Relaxed structures: Mg3ZnTe4

A uniaxial stress strained Mg3ZnTe4 along [001]. Positive strain is tensile. Indices refer to the conventional cell of the ordered crystal (Cmmm). On the cubic axes of the simpler crystal in which Zn and Mg aren't told apart, [001] is of the type <110>. The atoms and the rest of the lattice relaxed, so that the only stress is the imposed one.

Mg3ZnTe4 (Cmmm), -1.5% uniaxial strain along [001], relaxed in r2SCAN (VASP):
{"group": "Cmmm", "cell": {"a": 8.477, "b": 11.709, "c": 4.146}, "sites": [["Mg", "2d", 0, 0, 0.5], ["Mg", "4e", 0.25, 0.25, 0], ["Te", "4g", 0.239, 0, 0], ["Te", "4j", 0, 0.2694, 0.5], ["Zn", "2c", 0, 0.5, 0.5]]}

Mg3ZnTe4 (Cmmm), -1.5% uniaxial strain along [001], relaxed in PBEsol (VASP):
{"group": "Cmmm", "cell": {"a": 8.39, "b": 11.65, "c": 4.106}, "sites": [["Mg", "2d", 0, 0, 0.5], ["Mg", "4e", 0.25, 0.25, 0], ["Te", "4g", 0.2434, 0, 0], ["Te", "4j", 0, 0.2683, 0.5], ["Zn", "2c", 0, 0.5, 0.5]]}

Mg3ZnTe4 (Cmmm), +1.5% uniaxial strain along [001], relaxed in r2SCAN (VASP):
{"group": "Cmmm", "cell": {"a": 8.447, "b": 11.623, "c": 4.272}, "sites": [["Mg", "2d", 0, 0, 0.5], ["Mg", "4e", 0.25, 0.25, 0], ["Te", "4g", 0.2365, 0, 0], ["Te", "4j", 0, 0.2704, 0.5], ["Zn", "2c", 0, 0.5, 0.5]]}

Mg3ZnTe4 (Cmmm), +1.5% uniaxial strain along [001], relaxed in PBEsol (VASP):
{"group": "Cmmm", "cell": {"a": 8.332, "b": 11.581, "c": 4.231}, "sites": [["Mg", "2d", 0, 0, 0.5], ["Mg", "4e", 0.25, 0.25, 0], ["Te", "4g", 0.2412, 0, 0], ["Te", "4j", 0, 0.2693, 0.5], ["Zn", "2c", 0, 0.5, 0.5]]}

Mg3ZnTe4 (Cmmm), +3% uniaxial strain along [001], relaxed in r2SCAN (VASP):
{"group": "Cmmm", "cell": {"a": 8.431, "b": 11.579, "c": 4.335}, "sites": [["Mg", "2d", 0, 0, 0.5], ["Mg", "4e", 0.25, 0.25, 0], ["Te", "4g", 0.2356, 0, 0], ["Te", "4j", 0, 0.2705, 0.5], ["Zn", "2c", 0, 0.5, 0.5]]}

Mg3ZnTe4 (Cmmm), +3% uniaxial strain along [001], relaxed in PBEsol (VASP):
{"group": "Cmmm", "cell": {"a": 8.305, "b": 11.545, "c": 4.294}, "sites": [["Mg", "2d", 0, 0, 0.5], ["Mg", "4e", 0.25, 0.25, 0], ["Te", "4g", 0.2404, 0, 0], ["Te", "4j", 0, 0.2695, 0.5], ["Zn", "2c", 0, 0.5, 0.5]]}

Mg3ZnTe4 (Cmmm), +3% uniaxial strain along [001], other dimensions held, relaxed in r2SCAN (VASP):
{"group": "Cmmm", "cell": {"a": 8.463, "b": 11.668, "c": 4.335}, "sites": [["Mg", "2d", 0, 0, 0.5], ["Mg", "4e", 0.25, 0.25, 0], ["Te", "4g", 0.2348, 0, 0], ["Te", "4j", 0, 0.2719, 0.5], ["Zn", "2c", 0, 0.5, 0.5]]}

Mg3ZnTe4 (Cmmm), +3% uniaxial strain along [001], other dimensions held, relaxed in PBEsol (VASP):
{"group": "Cmmm", "cell": {"a": 8.36, "b": 11.616, "c": 4.294}, "sites": [["Mg", "2d", 0, 0, 0.5], ["Mg", "4e", 0.25, 0.25, 0], ["Te", "4g", 0.2392, 0, 0], ["Te", "4j", 0, 0.2708, 0.5], ["Zn", "2c", 0, 0.5, 0.5]]}
